Relaxed structures: Ti3Pd5

A uniaxial stress strained Ti3Pd5 along [100]. Positive strain is tensile. The atoms and the rest of the lattice relaxed, so that the only stress is the imposed one.

Ti3Pd5 (P4/mmm), relaxed in SOGGA (VASP):
{"group": "P4/mmm", "cell": {"a": 3.246, "c": 11.302}, "sites": [["Pd", "1b", 0, 0, 0.5], ["Pd", "2g", 0, 0, 0.2573], ["Pd", "2h", 0.5, 0.5, 0.1202], ["Ti", "1a", 0, 0, 0], ["Ti", "2h", 0.5, 0.5, 0.3629]]}

Ti3Pd5 (P4/mmm), relaxed in HSE03 (our DFT code):
{"group": "P4/mmm", "cell": {"a": 3.271, "c": 11.461}, "sites": [["Pd", "1b", 0, 0, 0.5], ["Pd", "2g", 0, 0, 0.258], ["Pd", "2h", 0.5, 0.5, 0.1191], ["Ti", "1a", 0, 0, 0], ["Ti", "2h", 0.5, 0.5, 0.3613]]}

Ti3Pd5 (P4/mmm), relaxed in HSE06 (our DFT code):
{"group": "P4/mmm", "cell": {"a": 3.267, "c": 11.457}, "sites": [["Pd", "1b", 0, 0, 0.5], ["Pd", "2g", 0, 0, 0.258], ["Pd", "2h", 0.5, 0.5, 0.1191], ["Ti", "1a", 0, 0, 0], ["Ti", "2h", 0.5, 0.5, 0.361]]}

Ti3Pd5 (P4/mmm), -2.4% uniaxial strain along [100], relaxed in r2SCAN (our DFT code):
{"group": "Pmmm", "cell": {"a": 3.196, "b": 3.342, "c": 11.473}, "sites": [["Pd", "1c", 0, 0, 0.5], ["Pd", "2q", 0, 0, 0.2579], ["Pd", "2t", 0.5, 0.5, 0.1193], ["Ti", "1a", 0, 0, 0], ["Ti", "2t", 0.5, 0.5, 0.3629]]}

Ti3Pd5 (P4/mmm), -2.4% uniaxial strain along [100], relaxed in PBEsol (GPAW):
{"group": "Pmmm", "cell": {"a": 3.183, "b": 3.335, "c": 11.338}, "sites": [["Pd", "1c", 0, 0, 0.5], ["Pd", "2q", 0, 0, 0.2573], ["Pd", "2t", 0.5, 0.5, 0.1201], ["Ti", "1a", 0, 0, 0], ["Ti", "2t", 0.5, 0.5, 0.363]]}

Ti3Pd5 (P4/mmm), -2.4% uniaxial strain along [100], relaxed in SOGGA (VASP):
{"group": "Pmmm", "cell": {"a": 3.168, "b": 3.321, "c": 11.304}, "sites": [["Pd", "1c", 0, 0, 0.5], ["Pd", "2q", 0, 0, 0.2572], ["Pd", "2t", 0.5, 0.5, 0.1202], ["Ti", "1a", 0, 0, 0], ["Ti", "2t", 0.5, 0.5, 0.3631]]}

Ti3Pd5 (P4/mmm), -2.4% uniaxial strain along [100], relaxed in HSE03 (our DFT code):
{"group": "Pmmm", "cell": {"a": 3.192, "b": 3.333, "c": 11.493}, "sites": [["Pd", "1c", 0, 0, 0.5], ["Pd", "2q", 0, 0, 0.2583], ["Pd", "2t", 0.5, 0.5, 0.1189], ["Ti", "1a", 0, 0, 0], ["Ti", "2t", 0.5, 0.5, 0.3621]]}

Ti3Pd5 (P4/mmm), -2.4% uniaxial strain along [100], relaxed in HSE06 (our DFT code):
{"group": "Pmmm", "cell": {"a": 3.189, "b": 3.33, "c": 11.488}, "sites": [["Pd", "1c", 0, 0, 0.5], ["Pd", "2q", 0, 0, 0.2583], ["Pd", "2t", 0.5, 0.5, 0.1189], ["Ti", "1a", 0, 0, 0], ["Ti", "2t", 0.5, 0.5, 0.3619]]}

Ti3Pd5 (P4/mmm), -1.2% uniaxial strain along [100], relaxed in r2SCAN (our DFT code):
{"group": "Pmmm", "cell": {"a": 3.235, "b": 3.306, "c": 11.467}, "sites": [["Pd", "1c", 0, 0, 0.5], ["Pd", "2q", 0, 0, 0.2579], ["Pd", "2t", 0.5, 0.5, 0.1194], ["Ti", "1a", 0, 0, 0], ["Ti", "2t", 0.5, 0.5, 0.3627]]}

Ti3Pd5 (P4/mmm), -1.2% uniaxial strain along [100], relaxed in PBEsol (GPAW):
{"group": "Pmmm", "cell": {"a": 3.222, "b": 3.295, "c": 11.341}, "sites": [["Pd", "1c", 0, 0, 0.5], ["Pd", "2q", 0, 0, 0.2574], ["Pd", "2t", 0.5, 0.5, 0.1201], ["Ti", "1a", 0, 0, 0], ["Ti", "2t", 0.5, 0.5, 0.3629]]}

Ti3Pd5 (P4/mmm), -1.2% uniaxial strain along [100], relaxed in SOGGA (VASP):
{"group": "Pmmm", "cell": {"a": 3.207, "b": 3.281, "c": 11.308}, "sites": [["Pd", "1c", 0, 0, 0.5], ["Pd", "2q", 0, 0, 0.2573], ["Pd", "2t", 0.5, 0.5, 0.1202], ["Ti", "1a", 0, 0, 0], ["Ti", "2t", 0.5, 0.5, 0.363]]}

Ti3Pd5 (P4/mmm), -1.2% uniaxial strain along [100], relaxed in HSE03 (our DFT code):
{"group": "Pmmm", "cell": {"a": 3.231, "b": 3.302, "c": 11.476}, "sites": [["Pd", "1c", 0, 0, 0.5], ["Pd", "2q", 0, 0, 0.2581], ["Pd", "2t", 0.5, 0.5, 0.119], ["Ti", "1a", 0, 0, 0], ["Ti", "2t", 0.5, 0.5, 0.3616]]}

Ti3Pd5 (P4/mmm), -1.2% uniaxial strain along [100], relaxed in HSE06 (our DFT code):
{"group": "Pmmm", "cell": {"a": 3.228, "b": 3.299, "c": 11.471}, "sites": [["Pd", "1c", 0, 0, 0.5], ["Pd", "2q", 0, 0, 0.2581], ["Pd", "2t", 0.5, 0.5, 0.119], ["Ti", "1a", 0, 0, 0], ["Ti", "2t", 0.5, 0.5, 0.3613]]}

Ti3Pd5 (P4/mmm), +1.2% uniaxial strain along [100], relaxed in r2SCAN (our DFT code):
{"group": "Pmmm", "cell": {"a": 3.245, "b": 3.314, "c": 11.438}, "sites": [["Pd", "1c", 0, 0, 0.5], ["Pd", "2q", 0, 0, 0.2578], ["Pd", "2t", 0.5, 0.5, 0.1196], ["Ti", "1a", 0, 0, 0], ["Ti", "2t", 0.5, 0.5, 0.3626]]}

Ti3Pd5 (P4/mmm), +1.2% uniaxial strain along [100], relaxed in PBEsol (GPAW):
{"group": "Pmmm", "cell": {"a": 3.228, "b": 3.3, "c": 11.322}, "sites": [["Pd", "1c", 0, 0, 0.5], ["Pd", "2q", 0, 0, 0.2573], ["Pd", "2t", 0.5, 0.5, 0.1202], ["Ti", "1a", 0, 0, 0], ["Ti", "2t", 0.5, 0.5, 0.3628]]}

Ti3Pd5 (P4/mmm), +1.2% uniaxial strain along [100], relaxed in SOGGA (VASP):
{"group": "Pmmm", "cell": {"a": 3.213, "b": 3.285, "c": 11.291}, "sites": [["Pd", "1c", 0, 0, 0.5], ["Pd", "2q", 0, 0, 0.2572], ["Pd", "2t", 0.5, 0.5, 0.1203], ["Ti", "1a", 0, 0, 0], ["Ti", "2t", 0.5, 0.5, 0.3629]]}

Ti3Pd5 (P4/mmm), +1.2% uniaxial strain along [100], relaxed in HSE03 (our DFT code):
{"group": "Pmmm", "cell": {"a": 3.238, "b": 3.31, "c": 11.45}, "sites": [["Pd", "1c", 0, 0, 0.5], ["Pd", "2q", 0, 0, 0.258], ["Pd", "2t", 0.5, 0.5, 0.1192], ["Ti", "1a", 0, 0, 0], ["Ti", "2t", 0.5, 0.5, 0.3614]]}

Ti3Pd5 (P4/mmm), +1.2% uniaxial strain along [100], relaxed in HSE06 (our DFT code):
{"group": "Pmmm", "cell": {"a": 3.234, "b": 3.307, "c": 11.448}, "sites": [["Pd", "1c", 0, 0, 0.5], ["Pd", "2q", 0, 0, 0.258], ["Pd", "2t", 0.5, 0.5, 0.1192], ["Ti", "1a", 0, 0, 0], ["Ti", "2t", 0.5, 0.5, 0.3612]]}

Ti3Pd5 (P4/mmm), +2.4% uniaxial strain along [100], relaxed in r2SCAN (our DFT code):
{"group": "Pmmm", "cell": {"a": 3.212, "b": 3.353, "c": 11.424}, "sites": [["Pd", "1c", 0, 0, 0.5], ["Pd", "2q", 0, 0, 0.2576], ["Pd", "2t", 0.5, 0.5, 0.1197], ["Ti", "1a", 0, 0, 0], ["Ti", "2t", 0.5, 0.5, 0.3626]]}

Ti3Pd5 (P4/mmm), +2.4% uniaxial strain along [100], relaxed in PBEsol (GPAW):
{"group": "Pmmm", "cell": {"a": 3.193, "b": 3.339, "c": 11.314}, "sites": [["Pd", "1c", 0, 0, 0.5], ["Pd", "2q", 0, 0, 0.2571], ["Pd", "2t", 0.5, 0.5, 0.1202], ["Ti", "1a", 0, 0, 0], ["Ti", "2t", 0.5, 0.5, 0.3629]]}

Ti3Pd5 (P4/mmm), +2.4% uniaxial strain along [100], relaxed in SOGGA (VASP):
{"group": "Pmmm", "cell": {"a": 3.176, "b": 3.324, "c": 11.286}, "sites": [["Pd", "1c", 0, 0, 0.5], ["Pd", "2q", 0, 0, 0.2571], ["Pd", "2t", 0.5, 0.5, 0.1203], ["Ti", "1a", 0, 0, 0], ["Ti", "2t", 0.5, 0.5, 0.363]]}

Ti3Pd5 (P4/mmm), +2.4% uniaxial strain along [100], relaxed in HSE03 (our DFT code):
{"group": "Pmmm", "cell": {"a": 3.203, "b": 3.349, "c": 11.444}, "sites": [["Pd", "1c", 0, 0, 0.5], ["Pd", "2q", 0, 0, 0.258], ["Pd", "2t", 0.5, 0.5, 0.1192], ["Ti", "1a", 0, 0, 0], ["Ti", "2t", 0.5, 0.5, 0.3618]]}

Ti3Pd5 (P4/mmm), +2.4% uniaxial strain along [100], relaxed in HSE06 (our DFT code):
{"group": "Pmmm", "cell": {"a": 3.197, "b": 3.346, "c": 11.446}, "sites": [["Pd", "1c", 0, 0, 0.5], ["Pd", "2q", 0, 0, 0.2581], ["Pd", "2t", 0.5, 0.5, 0.1192], ["Ti", "1a", 0, 0, 0], ["Ti", "2t", 0.5, 0.5, 0.3616]]}

Ti3Pd5 (P4/mmm), +2.4% uniaxial strain along [100], other dimensions held, relaxed in r2SCAN (our DFT code):
{"group": "Pmmm", "cell": {"a": 3.274, "b": 3.353, "c": 11.455}, "sites": [["Pd", "1c", 0, 0, 0.5], ["Pd", "2q", 0, 0, 0.2577], ["Pd", "2t", 0.5, 0.5, 0.1197], ["Ti", "1a", 0, 0, 0], ["Ti", "2t", 0.5, 0.5, 0.362]]}

Ti3Pd5 (P4/mmm), +2.4% uniaxial strain along [100], other dimensions held, relaxed in PBEsol (GPAW):
{"group": "Pmmm", "cell": {"a": 3.261, "b": 3.339, "c": 11.334}, "sites": [["Pd", "1c", 0, 0, 0.5], ["Pd", "2q", 0, 0, 0.2572], ["Pd", "2t", 0.5, 0.5, 0.1204], ["Ti", "1a", 0, 0, 0], ["Ti", "2t", 0.5, 0.5, 0.3622]]}

Ti3Pd5 (P4/mmm), +2.4% uniaxial strain along [100], other dimensions held, relaxed in SOGGA (VASP):
{"group": "Pmmm", "cell": {"a": 3.246, "b": 3.324, "c": 11.302}, "sites": [["Pd", "1c", 0, 0, 0.5], ["Pd", "2q", 0, 0, 0.2571], ["Pd", "2t", 0.5, 0.5, 0.1205], ["Ti", "1a", 0, 0, 0], ["Ti", "2t", 0.5, 0.5, 0.3623]]}

Ti3Pd5 (P4/mmm), +2.4% uniaxial strain along [100], other dimensions held, relaxed in HSE03 (our DFT code):
{"group": "Pmmm", "cell": {"a": 3.271, "b": 3.349, "c": 11.461}, "sites": [["Pd", "1c", 0, 0, 0.5], ["Pd", "2q", 0, 0, 0.2579], ["Pd", "2t", 0.5, 0.5, 0.1194], ["Ti", "1a", 0, 0, 0], ["Ti", "2t", 0.5, 0.5, 0.3606]]}

Ti3Pd5 (P4/mmm), +2.4% uniaxial strain along [100], other dimensions held, relaxed in HSE06 (our DFT code):
{"group": "Pmmm", "cell": {"a": 3.268, "b": 3.346, "c": 11.456}, "sites": [["Pd", "1c", 0, 0, 0.5], ["Pd", "2q", 0, 0, 0.2579], ["Pd", "2t", 0.5, 0.5, 0.1194], ["Ti", "1a", 0, 0, 0], ["Ti", "2t", 0.5, 0.5, 0.3603]]}
